Relaxed structures: LaYTa2O8

In LaYTa2O8, every La atom was replaced by Al, Ti or In. Each began in the structure of LaYTa2O8, and the atoms and the lattice relaxed within its symmetry.

LaYTa2O8 (P2), relaxed in r2SCAN (VASP):
{"group": "P2", "cell": {"a": 5.216, "b": 5.604, "c": 5.404, "beta": 96.58}, "sites": [["La", "1a", 0, 0.2325, 0], ["O", "2e", 0.2543, 0.0886, 0.3671], ["O", "2e", 0.2547, 0.901, 0.8478], ["O", "2e", 0.2708, 0.57, 0.2491], ["O", "2e", 0.2792, 0.4397, 0.7436], ["Ta", "1c", 0.5, 0.6879, 0], ["Ta", "1d", 0.5, 0.313, 0.5], ["Y", "1b", 0, 0.7679, 0.5]]}

YTiTa2O8 (P2), spin-polarized, relaxed in PBEsol (VASP):
{"group": "P2", "cell": {"a": 4.865, "b": 5.695, "c": 5.167, "beta": 91.61}, "sites": [["O", "2e", 0.232, 0.1293, 0.3311], ["O", "2e", 0.2378, 0.8929, 0.8681], ["O", "2e", 0.2677, 0.3861, 0.8163], ["O", "2e", 0.3039, 0.6016, 0.3144], ["Ta", "1c", 0.5, 0.6705, 0], ["Ta", "1d", 0.5, 0.322, 0.5], ["Ti", "1a", 0, 0.1697, 0], ["Y", "1b", 0, 0.818, 0.5]]}

YInTa2O8 (P2), relaxed in r2SCAN (VASP):
{"group": "P2", "cell": {"a": 4.992, "b": 5.765, "c": 5.216, "beta": 92.7}, "sites": [["In", "1a", 0, 0.1878, 0], ["O", "2e", 0.242, 0.1182, 0.3478], ["O", "2e", 0.2439, 0.8893, 0.8583], ["O", "2e", 0.2745, 0.4037, 0.7998], ["O", "2e", 0.2994, 0.5954, 0.3013], ["Ta", "1c", 0.5, 0.6786, 0], ["Ta", "1d", 0.5, 0.3211, 0.5], ["Y", "1b", 0, 0.7992, 0.5]]}

YInTa2O8 (P2), relaxed in PBEsol (VASP):
{"group": "P2", "cell": {"a": 4.982, "b": 5.749, "c": 5.198, "beta": 92.71}, "sites": [["In", "1a", 0, 0.1877, 0], ["O", "2e", 0.2412, 0.117, 0.3488], ["O", "2e", 0.2435, 0.89, 0.8572], ["O", "2e", 0.2749, 0.4046, 0.8004], ["O", "2e", 0.2986, 0.5951, 0.3018], ["Ta", "1c", 0.5, 0.6783, 0], ["Ta", "1d", 0.5, 0.3215, 0.5], ["Y", "1b", 0, 0.799, 0.5]]}

YInTa2O8 (P2), held on the lattice of LaYTa2O8, relaxed in r2SCAN (VASP):
{"group": "P2", "cell": {"a": 5.216, "b": 5.604, "c": 5.404, "beta": 96.58}, "sites": [["In", "1a", 0, 0.1852, 0], ["O", "2e", 0.2385, 0.1185, 0.3497], ["O", "2e", 0.2407, 0.8897, 0.86], ["O", "2e", 0.2802, 0.4034, 0.7873], ["O", "2e", 0.3063, 0.6021, 0.2918], ["Ta", "1c", 0.5, 0.6745, 0], ["Ta", "1d", 0.5, 0.3267, 0.5], ["Y", "1b", 0, 0.7861, 0.5]]}

YInTa2O8 (P2), held on the lattice of LaYTa2O8, relaxed in PBEsol (VASP):
{"group": "P2", "cell": {"a": 5.198, "b": 5.555, "c": 5.379, "beta": 96.95}, "sites": [["In", "1a", 0, 0.1866, 0], ["O", "2e", 0.2377, 0.1147, 0.3509], ["O", "2e", 0.2404, 0.8929, 0.8583], ["O", "2e", 0.2786, 0.4057, 0.7849], ["O", "2e", 0.3044, 0.6013, 0.2899], ["Ta", "1c", 0.5, 0.6752, 0], ["Ta", "1d", 0.5, 0.3263, 0.5], ["Y", "1b", 0, 0.7827, 0.5]]}
